Relaxed structures from a DFT study of interstitial Ar in ZrSiO4 (I41/amd)

They can include metastable forms and reference structures, such as a clean host or a free molecule. Learned potentials proposed many of the starting structures, and made any amorphous part.

A periodic cell (64 O, 16 Si and 16 Zr atoms), relaxed in r2SCAN:
96
Lattice="6.6226 -6.6226 5.988 6.6226 6.6226 5.988 -6.6226 -6.6226 5.988" pbc="T T T"
O -1.22 -1.656 2.671
O 1.22 -1.656 2.671
Si 0 -1.656 3.743
Zr 3.312 1.656 3.743
O 3.311 -2.876 4.168
O 3.312 -0.435 4.168
O 0 -2.876 4.814
O 0 -0.436 4.814
Zr 0 -4.967 5.239
Si 3.311 -1.656 5.239
O -4.532 -4.967 5.665
O -2.091 -4.967 5.665
O 2.091 -4.967 5.665
O 4.532 -4.967 5.665
O 2.091 1.656 5.665
O 4.532 1.656 5.665
O 2.091 -1.656 6.311
O 4.532 -1.656 6.311
Si -3.311 -4.967 6.736
Si 3.311 -4.967 6.737
Zr 0 -1.655 6.737
Zr 6.623 -1.656 6.737
Si 3.311 1.656 6.737
Zr 6.623 4.967 6.737
O 0 -6.187 7.162
O 6.623 -6.187 7.162
O 0 -3.747 7.162
O 6.623 -3.747 7.162
O 6.623 0.435 7.162
O 6.623 2.876 7.162
O -3.312 -6.187 7.808
O 3.311 -6.187 7.808
O -3.311 -3.747 7.808
O 3.311 -3.747 7.809
O 3.311 0.435 7.808
O 3.311 2.876 7.809
Zr -3.312 -8.278 8.233
Zr 3.311 -8.278 8.234
Si 0 -4.967 8.234
Si 6.623 -4.967 8.234
Zr 3.311 -1.656 8.233
Si 6.623 1.656 8.234
O -1.221 -8.278 8.659
O 1.22 -8.278 8.659
O -1.221 -1.656 8.659
O 1.22 -1.655 8.659
O 5.402 -1.656 8.659
O 7.843 -1.656 8.659
O -1.22 -4.967 9.305
O 1.22 -4.967 9.305
O 5.402 -4.967 9.305
O 7.843 -4.967 9.305
O 5.402 1.656 9.305
O 7.843 1.656 9.305
Si 0 -8.278 9.731
Zr 3.311 -4.967 9.731
Si 0 -1.656 9.73
Si 6.623 -1.656 9.731
Zr 3.311 1.656 9.73
Zr 9.934 1.656 9.731
O 3.311 -9.498 10.156
O 3.312 -7.058 10.156
O 3.311 -2.876 10.156
O 9.934 -2.876 10.156
O 3.312 -0.435 10.156
O 9.934 -0.435 10.156
O 0 -9.499 10.802
O 0 -7.058 10.803
O 0 -2.876 10.802
O 6.622 -2.876 10.802
O 0 -0.436 10.803
O 6.623 -0.436 10.803
Zr 0 -11.59 11.227
Si 3.311 -8.278 11.228
Zr 0 -4.967 11.227
Zr 6.623 -4.967 11.228
Si 3.311 -1.656 11.228
Si 9.934 -1.656 11.228
O 2.091 -4.967 11.653
O 4.532 -4.967 11.653
O 2.091 -8.278 12.299
O 4.532 -8.278 12.299
O 2.091 -1.656 12.299
O 4.532 -1.656 12.299
O 8.714 -1.656 12.299
O 11.154 -1.656 12.299
Si 3.311 -4.967 12.725
Zr 6.623 -1.656 12.725
O 6.623 -6.187 13.15
O 6.623 -3.747 13.15
O 3.311 -6.187 13.796
O 3.311 -3.747 13.797
Zr 3.311 -8.278 14.222
Si 6.623 -4.967 14.222
O 5.402 -4.967 15.293
O 7.843 -4.967 15.293

A periodic cell (1 Ar, 64 O, 16 Si and 16 Zr atoms), relaxed in r2SCAN:
97
Lattice="6.6226 -6.6226 5.988 6.6226 6.6226 5.988 -6.6226 -6.6226 5.988" pbc="T T T"
O 1.209 -1.662 2.656
O -1.185 -2.262 2.75
Zr 3.365 1.641 3.747
Si 0.005 -1.807 3.752
O 3.337 -2.881 4.16
O 3.319 -0.45 4.158
O -0.082 -0.477 4.708
O 0.144 -2.917 4.911
Zr 0.009 -4.99 5.24
Si 3.322 -1.664 5.238
O -4.457 -4.91 5.593
O 2.083 -4.877 5.575
O -2.053 -4.964 5.661
O 2.102 1.597 5.673
O 4.547 1.655 5.678
O 4.524 -5.05 5.758
O 4.546 -1.655 6.303
O 2.108 -1.638 6.317
Si -3.285 -4.969 6.72
Si 3.203 -4.957 6.73
Zr 0.014 -1.665 6.739
Zr 6.634 -1.612 6.714
Si 3.315 1.61 6.734
Zr 6.683 4.876 6.727
O 7.085 -5.989 7.124
O 6.697 -3.633 7.122
O 6.619 0.434 7.149
O 6.726 2.825 7.099
O 0.008 -6.193 7.17
O 0.025 -3.75 7.193
O -3.283 -6.195 7.787
O 2.806 -6.133 7.778
O -3.298 -3.752 7.791
O 3.321 -3.743 7.809
O 3.351 0.405 7.813
O 3.254 2.817 7.818
Ar 5.068 -6.669 8.053
Zr 3.236 -8.394 8.236
Zr -3.303 -8.286 8.225
Si 0.02 -4.975 8.243
Si 6.815 -4.789 8.23
Zr 3.33 -1.659 8.235
Si 6.643 1.648 8.225
O -1.228 -8.272 8.647
O 1.197 -8.333 8.646
O -1.211 -1.654 8.665
O 1.23 -1.629 8.674
O 5.416 -1.639 8.671
O 7.86 -1.648 8.66
O -1.206 -4.987 9.307
O 5.549 -4.678 9.306
O 5.425 1.623 9.297
O 7.868 1.644 9.275
O 1.198 -4.903 9.365
O 7.946 -4.862 9.367
Si -0.018 -8.292 9.72
Zr 3.275 -4.934 9.729
Si 6.642 -1.653 9.734
Si 0.005 -1.641 9.741
Zr 3.329 1.641 9.73
Zr 9.953 1.639 9.728
O 3.345 -7.071 10.115
O 9.948 -2.897 10.126
O 3.236 -9.507 10.153
O 3.311 -2.877 10.153
O 9.943 -0.457 10.18
O 3.322 -0.441 10.165
O -0.019 -9.503 10.785
O 0.015 -7.058 10.774
O 0.023 -2.874 10.804
O 6.664 -2.849 10.838
O 6.655 -0.435 10.808
O -0.019 -0.453 10.857
Zr 0.056 -11.578 11.241
Si 3.318 -8.277 11.213
Zr 0.016 -4.973 11.22
Zr 6.639 -4.964 11.205
Si 3.329 -1.662 11.225
Si 9.946 -1.706 11.222
O 2.121 -4.996 11.64
O 4.542 -4.984 11.614
O 4.546 -8.319 12.275
O 2.105 -8.233 12.289
O 11.159 -1.807 12.292
O 2.11 -1.69 12.295
O 4.545 -1.663 12.291
O 8.723 -1.729 12.294
Si 3.344 -4.983 12.715
Zr 6.627 -1.668 12.715
O 6.611 -6.204 13.126
O 6.614 -3.769 13.15
O 3.348 -6.2 13.791
O 3.34 -3.758 13.782
Zr 3.322 -8.29 14.212
Si 6.619 -4.995 14.217
O 5.411 -4.992 15.309
O 7.844 -5.016 15.285

A periodic cell (1 Ar, 64 O, 16 Si and 16 Zr atoms, charge +2), relaxed in r2SCAN:
97
Lattice="6.6226 -6.6226 5.988 6.6226 6.6226 5.988 -6.6226 -6.6226 5.988" pbc="T T T"
Ar 1.657 0.317 1.502
O 1.204 -1.848 2.67
O -1.224 -1.742 2.67
Si -0.007 -1.704 3.752
Zr 3.32 1.715 3.841
O 3.245 -0.444 4.071
O 3.351 -2.896 4.186
O -0.005 -0.425 4.758
O 0.012 -2.882 4.858
Zr 0.066 -4.963 5.229
Si 3.298 -1.626 5.216
O -4.448 -4.79 5.607
O -1.991 -4.807 5.594
O 2.131 -4.983 5.663
O 4.573 -4.998 5.688
O 2.087 1.641 5.677
O 4.516 1.631 5.668
O 2.086 -1.628 6.298
O 4.528 -1.604 6.28
Si -3.18 -4.734 6.622
Zr 0.001 -1.655 6.75
Zr 6.618 -1.636 6.726
Zr 6.556 4.759 6.745
Si 3.336 -4.968 6.75
Si 3.301 1.644 6.755
O 6.61 -3.742 7.122
O 6.589 2.786 7.135
O -0.031 -6.178 7.151
O 0.009 -3.734 7.189
O 6.645 0.396 7.158
O 6.399 -6.173 7.375
O -3.088 -6.172 7.598
O 3.333 -6.177 7.832
O 3.3 -3.734 7.792
O 3.312 0.432 7.828
O 3.311 2.876 7.804
O -3.306 -3.743 7.864
Zr -3.25 -8.491 8.234
Si -0.029 -4.967 8.232
Zr 3.304 -1.657 8.232
Si 6.637 1.593 8.242
Zr 3.303 -8.271 8.258
Si 6.488 -4.742 8.358
O -1.221 -8.28 8.655
O 1.217 -8.262 8.652
O 5.404 -1.678 8.654
O 7.843 -1.674 8.671
O -1.22 -1.605 8.701
O 1.222 -1.629 8.683
O -1.267 -4.997 9.292
O 1.177 -4.984 9.317
O 5.422 1.622 9.294
O 7.866 1.644 9.297
O 5.299 -4.818 9.386
O 7.756 -4.797 9.376
Si 0.005 -8.27 9.717
Si 6.618 -1.651 9.74
Zr 3.342 1.667 9.69
Zr 3.243 -4.961 9.753
Si 0.01 -1.627 9.765
Zr 9.939 1.613 9.754
O 3.316 -9.476 10.132
O 3.298 -2.88 10.121
O 3.312 -7.045 10.17
O 9.937 -2.872 10.195
O 3.311 -0.422 10.23
O 9.935 -0.44 10.176
O -0.009 -9.495 10.777
O -0.006 -7.062 10.794
O -0.045 -2.896 10.796
O 6.613 -2.857 10.834
O 6.618 -0.425 10.802
O 0.064 -0.445 10.909
Zr -0.011 -11.534 11.143
Si 3.312 -8.274 11.229
Zr -0.011 -5.006 11.214
Si 3.313 -1.704 11.231
Zr 6.583 -4.959 11.28
Si 9.924 -1.646 11.254
O 2.063 -4.975 11.673
O 4.507 -4.995 11.676
O 2.087 -8.298 12.299
O 4.525 -8.307 12.315
O 2.102 -1.853 12.312
O 4.531 -1.744 12.312
O 11.151 -1.655 12.316
O 8.712 -1.639 12.319
Si 3.292 -5.029 12.728
Zr 6.628 -1.65 12.711
O 6.616 -6.189 13.142
O 6.62 -3.748 13.166
O 3.286 -6.229 13.809
O 3.34 -3.838 13.838
Zr 3.314 -8.258 14.244
Si 6.628 -4.979 14.216
O 5.412 -4.99 15.303
O 7.841 -4.981 15.293

A periodic cell (1 Ar, 64 O, 16 Si and 16 Zr atoms, charge -2), relaxed in r2SCAN:
97
Lattice="6.6226 -6.6226 5.988 6.6226 6.6226 5.988 -6.6226 -6.6226 5.988" pbc="T T T"
O -1.235 -1.736 2.695
O 1.2 -1.647 2.66
Si 0.001 -1.661 3.74
Zr 3.351 1.666 3.727
O 3.268 -2.857 4.182
O 3.297 -0.42 4.172
O 0.037 -2.866 4.83
O -0.031 -0.432 4.808
Zr 0.037 -4.964 5.234
Si 3.297 -1.638 5.242
O -2.002 -4.883 5.623
O 4.488 -4.879 5.611
O -4.365 -4.495 5.606
O 2.083 -4.965 5.68
O 4.517 1.644 5.676
O 2.078 1.651 5.662
O 2.081 -1.63 6.324
O 4.522 -1.635 6.31
Ar -4.879 -6.517 6.748
Si 3.32 -4.948 6.728
Si -3.165 -4.811 6.742
Zr 6.628 -1.665 6.726
Zr -0.007 -1.648 6.747
Si 3.294 1.65 6.742
Zr 6.543 4.9 6.744
O 0.017 -6.169 7.186
O 6.612 -3.753 7.187
O -0.005 -3.73 7.181
O 6.626 0.402 7.17
O 6.579 2.817 7.166
O 6.068 -6.172 7.256
O 3.297 -6.161 7.81
O 3.317 -3.728 7.788
O 3.299 0.435 7.824
O 3.286 2.873 7.808
O -2.85 -6.012 7.877
O -3.239 -3.648 7.861
Zr -3.279 -8.267 8.215
Zr 3.322 -8.261 8.227
Zr 3.306 -1.644 8.235
Si 6.613 1.616 8.241
Si 6.491 -4.979 8.253
Si 0.008 -4.946 8.254
O -1.175 -8.272 8.659
O 1.249 -8.253 8.678
O 1.213 -1.67 8.678
O -1.225 -1.609 8.661
O 5.399 -1.629 8.667
O 7.831 -1.648 8.661
O 7.814 -5.054 9.225
O 1.246 -4.941 9.305
O 5.399 1.623 9.306
O 7.842 1.642 9.299
O -1.157 -4.891 9.383
O 5.375 -4.846 9.412
Si 0.023 -8.243 9.738
Zr 3.303 -4.963 9.739
Si 6.617 -1.65 9.738
Si -0.017 -1.64 9.746
Zr 9.952 1.685 9.735
Zr 3.308 1.708 9.758
O 3.373 -9.422 10.089
O 3.41 -2.888 10.065
O 3.328 -7.02 10.169
O 9.884 -2.867 10.169
O 9.907 -0.425 10.176
O 3.213 -0.449 10.25
O -0.005 -9.442 10.814
O 0.012 -7.016 10.797
O -0.083 -2.877 10.791
O 6.641 -2.868 10.81
O -0.001 -0.442 10.827
O 6.621 -0.432 10.811
Si 3.319 -8.258 11.219
Zr 6.62 -4.96 11.239
Zr 0.005 -4.944 11.246
Si 3.289 -1.77 11.224
Si 9.882 -1.653 11.233
Zr -0.001 -11.544 11.252
O 2.103 -4.968 11.666
O 4.538 -4.947 11.687
O 2.098 -2.186 12.227
O 4.535 -8.275 12.292
O 2.097 -8.25 12.289
O 4.52 -1.654 12.284
O 11.084 -1.689 12.306
O 8.669 -1.637 12.306
Si 3.317 -4.947 12.748
Zr 6.603 -1.638 12.746
O 6.635 -6.184 13.151
O 6.633 -3.744 13.166
O 3.301 -6.186 13.793
O 3.385 -3.779 13.864
Zr 3.304 -8.23 14.242
Si 6.628 -4.97 14.233
O 5.408 -4.997 15.292
O 7.847 -4.969 15.301

A periodic cell (1 Ar, 64 O, 16 Si and 16 Zr atoms, charge -1, atomic moments summing to 0.7 μB), relaxed in r2SCAN:
97
Lattice="6.6226 -6.6226 5.988 6.6226 6.6226 5.988 -6.6226 -6.6226 5.988" pbc="T T T"
O -1.238 -1.734 2.686
O 1.192 -1.67 2.655
Si -0.006 -1.667 3.741
Zr 3.346 1.675 3.73
O 3.279 -2.85 4.177
O 3.292 -0.417 4.153
O 0.03 -2.871 4.83
O -0.033 -0.434 4.803
Zr 0.047 -4.962 5.229
Si 3.298 -1.626 5.238
O -1.987 -4.879 5.62
O 4.487 -4.877 5.613
O -4.351 -4.529 5.628
O 2.086 -4.968 5.673
O 4.518 1.641 5.677
O 2.081 1.652 5.657
O 2.083 -1.624 6.319
O 4.525 -1.624 6.307
Ar -4.909 -6.548 6.743
Si 3.317 -4.95 6.73
Si -3.138 -4.782 6.743
Zr 6.625 -1.658 6.729
Zr -0.005 -1.645 6.744
Si 3.293 1.65 6.742
Zr 6.54 4.896 6.744
O 0.022 -6.171 7.184
O -0.001 -3.731 7.178
O 6.624 -3.748 7.181
O 6.637 0.412 7.166
O 6.572 2.829 7.16
O 6.062 -6.161 7.251
O 3.293 -6.165 7.81
O 3.315 -3.727 7.786
O 3.297 0.438 7.828
O 3.283 2.874 7.809
O -2.885 -5.997 7.857
O -3.237 -3.632 7.866
Zr -3.282 -8.29 8.221
Zr 3.311 -8.262 8.236
Zr 3.304 -1.644 8.235
Si 6.618 1.625 8.238
Si 6.493 -4.969 8.253
Si 0.011 -4.947 8.252
O -1.189 -8.273 8.658
O 1.237 -8.26 8.677
O 1.21 -1.674 8.683
O -1.228 -1.614 8.658
O 5.402 -1.628 8.661
O 7.835 -1.646 8.664
O 7.815 -5.051 9.225
O 1.242 -4.94 9.311
O 5.402 1.624 9.3
O 7.847 1.656 9.296
O -1.163 -4.898 9.375
O 5.377 -4.842 9.41
Si 0.013 -8.253 9.738
Zr 3.304 -4.963 9.74
Si -0.023 -1.649 9.745
Si 6.617 -1.649 9.737
Zr 9.953 1.687 9.736
Zr 3.317 1.703 9.757
O 3.367 -9.429 10.099
O 3.419 -2.888 10.064
O 3.328 -7.025 10.164
O 9.889 -2.862 10.173
O 9.922 -0.419 10.179
O 3.217 -0.449 10.251
O -0.007 -9.456 10.816
O 0.004 -7.028 10.798
O -0.088 -2.881 10.8
O 6.64 -2.865 10.814
O -0.027 -0.451 10.832
O 6.62 -0.43 10.81
Zr -0.022 -11.547 11.249
Si 3.318 -8.255 11.222
Zr 0.004 -4.955 11.239
Zr 6.62 -4.962 11.241
Si 3.298 -1.772 11.222
Si 9.891 -1.648 11.237
O 2.1 -4.973 11.665
O 4.539 -4.95 11.689
O 2.106 -2.199 12.225
O 4.535 -8.27 12.296
O 2.094 -8.245 12.29
O 11.096 -1.696 12.314
O 4.521 -1.643 12.292
O 8.678 -1.627 12.309
Si 3.316 -4.95 12.744
Zr 6.609 -1.642 12.745
O 6.642 -6.182 13.156
O 6.644 -3.741 13.169
O 3.297 -6.181 13.801
O 3.387 -3.78 13.862
Zr 3.305 -8.219 14.243
Si 6.639 -4.968 14.237
O 5.415 -4.987 15.297
O 7.85 -4.975 15.32

A periodic cell (1 Ar, 64 O, 16 Si and 16 Zr atoms, charge +1, atomic moments summing to 1 μB), relaxed in r2SCAN:
97
Lattice="6.6226 -6.6226 5.988 6.6226 6.6226 5.988 -6.6226 -6.6226 5.988" pbc="T T T"
O 1.205 -1.935 2.691
O -1.219 -1.7 2.666
Si -0.003 -1.713 3.75
Zr 3.333 1.71 3.777
O 3.243 -0.435 4.079
O 3.359 -2.87 4.171
O 0.015 -0.43 4.752
O -0.027 -2.878 4.867
Zr 0.049 -4.957 5.226
Si 3.3 -1.619 5.215
O 4.527 -4.924 5.636
O -4.432 -4.828 5.647
O -2.002 -4.8 5.575
O 2.091 1.658 5.649
O 2.106 -4.961 5.656
O 4.514 1.634 5.657
O 2.086 -1.635 6.293
O 4.529 -1.587 6.279
Si 3.32 -4.95 6.732
Si -3.15 -4.795 6.677
Zr -0.001 -1.643 6.744
Zr 6.626 -1.621 6.721
Si 3.296 1.655 6.739
Zr 6.557 4.823 6.736
O 6.624 -3.701 7.134
O 6.652 0.427 7.147
O 6.559 2.82 7.123
O -0.002 -6.167 7.161
O 6.126 -6.073 7.233
O 0.002 -3.724 7.186
Ar -4.968 -6.464 7.456
O -2.824 -6.065 7.739
O 3.317 -6.167 7.807
O -3.308 -3.694 7.837
O 3.31 -3.725 7.783
O 3.296 0.443 7.819
O 3.303 2.884 7.798
Zr -3.248 -8.421 8.231
Zr 3.307 -8.264 8.245
Si -0.007 -4.95 8.236
Zr 3.311 -1.646 8.223
Si 6.628 1.628 8.23
Si 6.465 -4.806 8.291
O 5.407 -1.642 8.647
O -1.21 -8.295 8.654
O 1.225 -8.254 8.651
O -1.217 -1.585 8.691
O 1.225 -1.637 8.677
O 7.845 -1.64 8.665
O 1.207 -4.96 9.311
O -1.216 -4.927 9.33
O 7.75 -4.853 9.316
O 5.41 1.63 9.281
O 7.855 1.672 9.289
O 5.318 -4.8 9.395
Si 0.013 -8.266 9.719
Zr 3.266 -4.956 9.744
Si 6.62 -1.639 9.731
Zr 9.939 1.648 9.742
Zr 3.326 1.678 9.714
Si 0.012 -1.619 9.755
O 3.315 -9.463 10.13
O 3.346 -2.876 10.097
O 3.32 -7.036 10.157
O 9.925 -2.86 10.17
O 3.291 -0.427 10.221
O 9.939 -0.423 10.175
O 0.005 -9.484 10.786
O -0.004 -7.045 10.783
O -0.051 -2.872 10.797
O 6.624 -2.844 10.824
O 6.615 -0.417 10.801
O 0.072 -0.435 10.891
Zr -0.022 -11.533 11.188
Si 3.314 -8.259 11.225
Zr -0.004 -4.975 11.211
Zr 6.604 -4.95 11.246
Si 3.314 -1.715 11.219
Si 9.92 -1.644 11.239
O 4.523 -4.987 11.676
O 2.08 -4.949 11.669
O 2.089 -8.263 12.29
O 4.529 -8.267 12.308
O 2.107 -1.954 12.276
O 4.53 -1.693 12.302
O 11.142 -1.674 12.304
O 8.709 -1.631 12.307
Si 3.307 -4.991 12.728
Zr 6.627 -1.642 12.714
O 6.638 -6.18 13.139
O 6.631 -3.737 13.158
O 3.282 -6.195 13.808
O 3.375 -3.801 13.836
Zr 3.311 -8.238 14.233
Si 6.637 -4.967 14.216
O 5.42 -4.988 15.301
O 7.842 -4.964 15.307

A periodic cell (1 Ar, 64 O, 16 Si and 16 Zr atoms, charge +2), relaxed in r2SCAN:
97
Lattice="6.6226 -6.6226 5.988 6.6226 6.6226 5.988 -6.6226 -6.6226 5.988" pbc="T T T"
O 1.164 -1.629 2.624
O -1.266 -1.617 2.663
Si -0.033 -1.63 3.72
Zr 3.337 1.705 3.716
O 3.142 -0.385 4.041
O 3.332 -2.811 4.127
O 0.021 -2.857 4.777
O -0.005 -0.421 4.802
Zr 0.043 -4.933 5.219
Si 3.312 -1.559 5.163
O 4.576 -4.968 5.619
O -2.033 -4.932 5.638
O 2.134 -4.916 5.629
O 4.581 1.693 5.619
O -4.475 -4.931 5.657
O 2.129 1.647 5.664
O 4.806 -0.957 5.779
O 2.155 -1.554 6.304
O 4.501 -2.29 6.484
Si 3.351 -4.971 6.71
Si -3.245 -4.911 6.717
Zr 0.012 -1.649 6.682
Si 3.368 1.647 6.711
Zr 6.657 -1.682 6.845
Zr 6.579 5.048 6.762
O 0.01 -3.717 7.1
O 6.706 0.493 7.055
O 0.086 -6.176 7.234
O 6.657 -6.147 7.165
O 6.728 -3.732 7.216
O 6.63 2.945 7.168
O 3.285 -6.191 7.79
O -3.245 -6.129 7.778
O 3.342 -3.767 7.814
O -3.274 -3.695 7.791
O 3.4 0.423 7.779
O 3.395 2.866 7.785
Zr 3.262 -8.31 8.219
Zr -3.383 -8.211 8.174
Si 0.042 -4.885 8.222
Si 6.672 1.664 8.186
Si 6.664 -4.953 8.265
Zr 3.272 -1.661 8.274
O 1.099 -8.776 8.588
O -1.298 -8.369 8.605
O -1.221 -1.637 8.616
O 1.211 -1.606 8.638
O 5.424 -1.556 8.646
O 7.857 -1.585 8.666
Si -0.256 -9.324 9.348
O 5.422 -4.961 9.289
O -1.168 -4.877 9.313
O 7.872 -4.947 9.326
O 1.252 -4.709 9.295
O 5.468 1.637 9.271
O 7.889 1.677 9.27
Zr 3.339 -4.942 9.711
Si 6.63 -1.594 9.734
Si -0.02 -1.525 9.681
Zr 3.403 1.664 9.699
Zr 9.914 1.729 9.701
O 3.315 -9.496 10.148
O 3.239 -7.06 10.116
O 3.309 -2.838 10.143
O 9.926 -2.819 10.141
O 3.306 -0.404 10.136
O 9.97 -0.374 10.138
Ar 0.475 -6.954 10.366
O -0.08 -0.28 10.706
O 6.605 -2.836 10.762
O -0.015 -2.685 10.823
O 6.651 -0.388 10.813
O -0.007 -9.473 10.927
Si 3.307 -8.269 11.211
Zr 6.645 -4.952 11.182
Zr 0.022 -4.63 11.235
Si 3.296 -1.614 11.213
Si 9.93 -1.598 11.212
Zr 0.1 -11.575 11.327
O 2.104 -4.914 11.641
O 4.545 -4.938 11.611
O 2.09 -8.241 12.305
O 4.536 -8.243 12.265
O 2.053 -1.584 12.26
O 4.519 -1.609 12.268
O 8.708 -1.604 12.289
O 11.142 -1.617 12.296
Si 3.344 -4.916 12.7
Zr 6.61 -1.617 12.665
O 6.706 -3.779 13.001
O 6.576 -6.211 13.166
O 3.422 -6.112 13.81
O 3.297 -3.697 13.77
Si 6.798 -4.961 14.113
Zr 3.338 -8.231 14.209
O 7.941 -5 15.244
O 5.657 -4.343 15.208

A periodic cell (1 Ar, 64 O, 16 Si and 16 Zr atoms, charge +1, atomic moments summing to 0.9 μB), relaxed in r2SCAN:
97
Lattice="6.6226 -6.6226 5.988 6.6226 6.6226 5.988 -6.6226 -6.6226 5.988" pbc="T T T"
O -1.22 -1.655 2.663
O 1.217 -1.685 2.668
Si -0.001 -1.68 3.728
Zr 3.323 1.622 3.735
O 3.32 -0.487 4.13
O 3.319 -2.906 4.167
O -0.012 -2.886 4.805
O -0.015 -0.457 4.792
Zr -0.023 -4.95 5.219
Si 3.308 -1.681 5.235
O -4.547 -4.963 5.645
O 2.205 1.425 5.613
O 4.619 1.517 5.597
O -2.118 -4.953 5.66
O 2.065 -4.987 5.683
O 4.508 -4.96 5.699
O 2.078 -1.674 6.297
O 4.519 -1.667 6.322
Si -3.34 -4.968 6.735
Si 3.289 -4.959 6.75
Zr -0.007 -1.677 6.728
Zr 6.609 -1.665 6.748
Si 3.456 1.495 6.688
Zr 6.617 4.944 6.725
O -0.052 -6.117 7.133
O 6.626 -6.202 7.17
O 6.623 -3.757 7.153
O 0.01 -3.725 7.153
O 6.616 0.41 7.19
O 6.615 2.855 7.16
O 3.647 2.778 7.741
O -3.344 -6.195 7.799
O -3.336 -3.758 7.82
O 3.268 -3.747 7.823
O 3.328 0.379 7.841
O 3.35 -6.151 7.855
Zr -3.328 -8.29 8.239
Zr 3.358 -8.187 8.234
Si 6.625 -4.972 8.224
Si -0.007 -4.923 8.238
Zr 3.301 -1.693 8.245
Si 6.602 1.641 8.236
O -1.228 -8.178 8.658
O 1.202 -8.108 8.676
O -1.228 -1.656 8.654
O 1.208 -1.662 8.656
O 5.392 -1.723 8.691
O 7.83 -1.69 8.687
O 1.221 -4.978 9.293
O 5.406 -4.961 9.305
O 7.826 -4.97 9.319
O -1.225 -4.944 9.286
O 5.394 1.632 9.328
O 7.818 1.653 9.31
Si -0.013 -8.236 9.744
Zr 3.3 -4.968 9.741
Si -0.009 -1.669 9.732
Zr 3.311 1.62 9.737
Si 6.613 -1.698 9.762
Zr 9.87 1.633 9.754
O 3.253 -9.505 10.091
O 9.941 -0.445 10.105
O 3.326 -7.072 10.156
O 3.312 -2.888 10.176
O 9.889 -2.895 10.233
O 3.273 -0.446 10.168
O -0.039 -9.511 10.753
O -0.013 -2.895 10.794
O 0.02 -0.465 10.825
O 6.565 -0.438 10.798
O -0.003 -7.059 10.851
O 6.642 -2.888 10.896
Si 3.291 -8.313 11.212
Zr 0.036 -4.975 11.22
Zr 6.582 -5.048 11.155
Si 3.28 -1.662 11.236
Si 9.928 -1.605 11.227
Zr -0.029 -11.611 11.254
O 2.095 -4.967 11.65
O 4.513 -5.044 11.611
O 2.075 -8.312 12.29
O 4.519 -8.329 12.278
O 2.075 -1.694 12.311
O 4.504 -1.613 12.303
O 11.154 -1.623 12.297
O 8.73 -1.359 12.294
Si 3.314 -4.998 12.717
Zr 6.528 -1.475 12.729
O 6.624 -6.19 13.113
Ar 8.077 -3.516 13.199
O 5.951 -3.828 13.323
O 3.292 -6.216 13.775
O 3.344 -3.775 13.792
Zr 3.294 -8.297 14.222
Si 6.435 -5.12 14.303
O 7.742 -5 15.282
O 5.303 -5.203 15.414

A periodic cell (1 Ar, 64 O, 16 Si and 16 Zr atoms, charge +1, atomic moments summing to 0.9 μB), relaxed in r2SCAN:
97
Lattice="6.6226 -6.6226 5.988 6.6226 6.6226 5.988 -6.6226 -6.6226 5.988" pbc="T T T"
O -1.222 -1.67 2.669
O 1.22 -1.649 2.693
Si -0.011 -1.645 3.754
Zr 3.319 1.618 3.767
O 3.301 -2.861 4.206
O 3.312 -0.438 4.179
O -0.033 -0.417 4.82
O -0.016 -2.836 4.862
Zr -0.047 -4.943 5.255
Si 3.296 -1.632 5.267
O 4.516 1.669 5.648
O -4.555 -4.981 5.68
O -2.114 -4.998 5.685
O 2.088 -4.976 5.668
O 4.503 -4.963 5.686
O 2.093 1.635 5.666
O 4.515 -1.666 6.329
O 2.076 -1.628 6.322
Si -3.329 -5.039 6.736
Zr -0.004 -1.665 6.735
Zr 6.573 -1.722 6.745
Si 3.31 1.659 6.741
Zr 6.615 4.982 6.731
Si 3.286 -4.971 6.767
O 6.64 -6.199 7.15
O 6.584 -3.783 7.121
O 6.586 2.911 7.139
O -0.01 -6.193 7.158
O 0.02 -3.759 7.179
O 6.342 0.499 7.228
O -3.331 -6.238 7.818
O 3.299 -6.189 7.829
O -3.301 -3.843 7.841
O 3.278 -3.741 7.813
O 3.296 0.445 7.817
O 3.286 2.891 7.785
Ar 8.607 0.244 7.907
Zr -3.319 -8.283 8.241
Zr 3.308 -8.281 8.232
Si 0.006 -4.985 8.245
Si 6.63 -4.982 8.218
Zr 3.297 -1.641 8.256
Si 6.462 1.774 8.277
O 1.213 -1.627 8.649
O -1.231 -8.261 8.683
O 1.216 -8.251 8.667
O 7.81 -1.931 8.659
O -1.208 -1.728 8.662
O 5.382 -1.701 8.673
O -1.216 -4.988 9.319
O 1.215 -4.995 9.33
O 5.409 -4.977 9.266
O 7.852 -4.967 9.291
O 5.285 1.766 9.36
O 7.685 1.894 9.387
Si 0.001 -8.262 9.745
Zr 3.318 -4.956 9.708
Si 0.014 -1.67 9.733
Si 6.615 -1.709 9.732
Zr 3.248 1.656 9.739
Zr 9.939 1.738 9.845
O 3.261 -9.506 10.116
O 3.257 -2.851 10.13
O 9.95 -0.431 10.084
O 3.367 -7.057 10.214
O 9.967 -2.887 10.162
O 3.299 -0.424 10.173
O 6.646 -0.424 10.733
O -0.019 -9.495 10.809
O 0.027 -2.887 10.8
O -0.019 -0.441 10.79
O 0.02 -7.064 10.856
O 6.625 -2.873 10.853
Zr -0.009 -11.6 11.225
Si 3.313 -8.328 11.225
Zr -0.01 -4.961 11.246
Zr 6.664 -4.953 11.198
Si 3.3 -1.656 11.228
Si 9.937 -1.629 11.204
O 4.618 -4.668 11.507
O 2.182 -4.96 11.668
O 4.535 -8.481 12.292
O 2.098 -8.388 12.302
O 2.091 -1.674 12.315
O 4.522 -1.676 12.303
O 8.715 -1.622 12.276
O 11.152 -1.623 12.281
Si 3.498 -4.821 12.62
Zr 6.626 -1.649 12.726
O 6.539 -6.173 13.159
O 6.623 -3.731 13.177
O 4.08 -6.19 13.428
O 3.312 -3.801 13.855
Zr 3.396 -8.486 14.206
Si 6.579 -4.948 14.238
O 7.805 -4.985 15.297
O 5.382 -4.912 15.349
